Relaxed structures: CdSbS2Br

A uniaxial stress strained CdSbS2Br along [100]. Positive strain is tensile. The atoms and the rest of the lattice relaxed, so that the only stress is the imposed one.

CdSbS2Br (C2/m), -3% uniaxial strain along [100], relaxed in r2SCAN:
{"group": "C2/m", "cell": {"a": 12.675, "b": 3.968, "c": 9.902, "beta": 91.39}, "sites": [["Br", "4i", 0.1359, 0.5, 0.9243], ["Cd", "2a", 0, 0, 0], ["Cd", "2c", 0, 0, 0.5], ["S", "4i", 0.0841, 0, 0.2596], ["S", "4i", 0.1445, 0.5, 0.5476], ["Sb", "4i", 0.2138, 0.5, 0.3147]]}

CdSbS2Br (C2/m), -3% uniaxial strain along [100], relaxed in PBEsol:
{"group": "C2/m", "cell": {"a": 12.453, "b": 3.95, "c": 9.593, "beta": 91.18}, "sites": [["Br", "4i", 0.1395, 0.5, 0.9228], ["Cd", "2a", 0, 0, 0], ["Cd", "2c", 0, 0, 0.5], ["S", "4i", 0.0849, 0, 0.2572], ["S", "4i", 0.1457, 0.5, 0.5509], ["Sb", "4i", 0.2199, 0.5, 0.3095]]}

CdSbS2Br (C2/m), -1.5% uniaxial strain along [100], relaxed in r2SCAN:
{"group": "C2/m", "cell": {"a": 12.871, "b": 3.955, "c": 9.858, "beta": 91.5}, "sites": [["Br", "4i", 0.1349, 0.5, 0.925], ["Cd", "2a", 0, 0, 0], ["Cd", "2c", 0, 0, 0.5], ["S", "4i", 0.0841, 0, 0.2602], ["S", "4i", 0.1448, 0.5, 0.5485], ["Sb", "4i", 0.2127, 0.5, 0.3149]]}

CdSbS2Br (C2/m), -1.5% uniaxial strain along [100], relaxed in PBEsol:
{"group": "C2/m", "cell": {"a": 12.646, "b": 3.936, "c": 9.537, "beta": 91.28}, "sites": [["Br", "4i", 0.1386, 0.5, 0.9238], ["Cd", "2a", 0, 0, 0], ["Cd", "2c", 0, 0, 0.5], ["S", "4i", 0.0851, 0, 0.2579], ["S", "4i", 0.1462, 0.5, 0.5521], ["Sb", "4i", 0.2191, 0.5, 0.3095]]}

CdSbS2Br (C2/m), +1.5% uniaxial strain along [100], relaxed in r2SCAN:
{"group": "C2/m", "cell": {"a": 13.263, "b": 3.93, "c": 9.776, "beta": 91.75}, "sites": [["Br", "4i", 0.1327, 0.5, 0.9266], ["Cd", "2a", 0, 0, 0], ["Cd", "2c", 0, 0, 0.5], ["S", "4i", 0.0837, 0, 0.2618], ["S", "4i", 0.1457, 0.5, 0.5508], ["Sb", "4i", 0.2103, 0.5, 0.3158]]}

CdSbS2Br (C2/m), +1.5% uniaxial strain along [100], relaxed in PBEsol:
{"group": "C2/m", "cell": {"a": 13.031, "b": 3.911, "c": 9.435, "beta": 91.55}, "sites": [["Br", "4i", 0.1368, 0.5, 0.9259], ["Cd", "2a", 0, 0, 0], ["Cd", "2c", 0, 0, 0.5], ["S", "4i", 0.0849, 0, 0.2597], ["S", "4i", 0.1477, 0.5, 0.5548], ["Sb", "4i", 0.2173, 0.5, 0.31]]}

CdSbS2Br (C2/m), +3% uniaxial strain along [100], relaxed in r2SCAN:
{"group": "C2/m", "cell": {"a": 13.459, "b": 3.918, "c": 9.74, "beta": 91.9}, "sites": [["Br", "4i", 0.1315, 0.5, 0.9275], ["Cd", "2a", 0, 0, 0], ["Cd", "2c", 0, 0, 0.5], ["S", "4i", 0.0833, 0, 0.2628], ["S", "4i", 0.1464, 0.5, 0.5522], ["Sb", "4i", 0.2089, 0.5, 0.3164]]}

CdSbS2Br (C2/m), +3% uniaxial strain along [100], relaxed in PBEsol:
{"group": "C2/m", "cell": {"a": 13.223, "b": 3.899, "c": 9.386, "beta": 91.71}, "sites": [["Br", "4i", 0.1358, 0.5, 0.927], ["Cd", "2a", 0, 0, 0], ["Cd", "2c", 0, 0, 0.5], ["S", "4i", 0.0846, 0, 0.2609], ["S", "4i", 0.1488, 0.5, 0.5564], ["Sb", "4i", 0.2163, 0.5, 0.3104]]}

CdSbS2Br (C2/m), +3% uniaxial strain along [100], other dimensions held, relaxed in r2SCAN:
{"group": "C2/m", "cell": {"a": 13.459, "b": 3.941, "c": 9.819, "beta": 91.66}, "sites": [["Br", "4i", 0.1306, 0.5, 0.9276], ["Cd", "2a", 0, 0, 0], ["Cd", "2c", 0, 0, 0.5], ["S", "4i", 0.0839, 0, 0.2634], ["S", "4i", 0.1455, 0.5, 0.5515], ["Sb", "4i", 0.2084, 0.5, 0.3178]]}

CdSbS2Br (C2/m), +3% uniaxial strain along [100], other dimensions held, relaxed in PBEsol:
{"group": "C2/m", "cell": {"a": 13.223, "b": 3.924, "c": 9.483, "beta": 91.44}, "sites": [["Br", "4i", 0.1344, 0.5, 0.9269], ["Cd", "2a", 0, 0, 0], ["Cd", "2c", 0, 0, 0.5], ["S", "4i", 0.0851, 0, 0.2618], ["S", "4i", 0.1482, 0.5, 0.556], ["Sb", "4i", 0.2156, 0.5, 0.3126]]}
